Crystal record: YCuHf2N4 (Cmcm)

This crystal was derived from LaCuHf2N4 (Cmcm) by replacing La by Y.

Method
The DFT code relaxed the cell in HSE06, with the DFT code's soft PAW datasets, plane waves to 420 eV, Gaussian smearing of 0.02 eV, and energies, forces and stresses corrected to twice the k-points along each axis by r2SCAN's change. A copy was also relaxed with r2SCAN, the machine-learned potential PET-OMAD-S and PBEsol.

Computing times, on virtual CPUs of a shared AMD EPYC server
Method | k-points | One run
HSE06 | 6×6×2 | 92 s on 4 CPUs
PBEsol | 8×8×2 | 55 s on 1 CPU
r2SCAN | 8×8×2 | 96 s on 1 CPU
PET-OMAD-S | n/a | under 1 s on 1 CPU
One run is the wall time to compute the 16-atom cell from scratch, at fixed geometry with those k-points, plus any analysis of its bands, orbitals and charges, which differs between methods. Semilocal runs correct the energies, forces and stresses of HSE06 for a coarse k-mesh, and a single run's time leaves them out.

The HSE06 k-mesh is coarse, which can put its gap about 0.05 eV off.

Structure
The crystal is orthorhombic (Cmcm). Its primitive cell in POSCAR format:
YCuHf2N4
1.0
1.6179 -5.3484 0
1.6179 5.3484 0
0 0 11.0969
N Cu Y Hf
8 2 2 4
Direct
0 0 0
0 0 0.5
0.5433 0.4567 0.25
0.4567 0.5433 0.75
0.733 0.267 0.6087
0.267 0.733 0.3913
0.267 0.733 0.1087
0.733 0.267 0.8913
0.1567 0.8433 0.25
0.8433 0.1567 0.75
0.8931 0.1069 0.25
0.1069 0.8931 0.75
0.6329 0.3671 0.057
0.3671 0.6329 0.943
0.3671 0.6329 0.557
0.6329 0.3671 0.443

Properties
Property | HSE06 | r2SCAN | PET-OMAD-S | PBEsol
Band gap (eV) | 1.15 | 0.45 | n/a | 0.11
Formation energy (eV/atom) | −1.403 | −1.534 | −1.505 | −1.449
Volume per atom (Å³) | 12.00 | 12.01 | 11.71 | 11.79
Bulk modulus (GPa) | 209 | 212 | 212 | 216
Harmonic-mean electron mass (m_e) | n/a | 0.548 | n/a | n/a
Harmonic-mean hole mass (m_e) | n/a | 0.59 | n/a | n/a
Shear modulus (GPa) | 131 | 131 | 129 | 133

In HSE06 the gap is indirect.

Stability
At 0 K, PBEsol finds no imaginary vibration at the zone centre.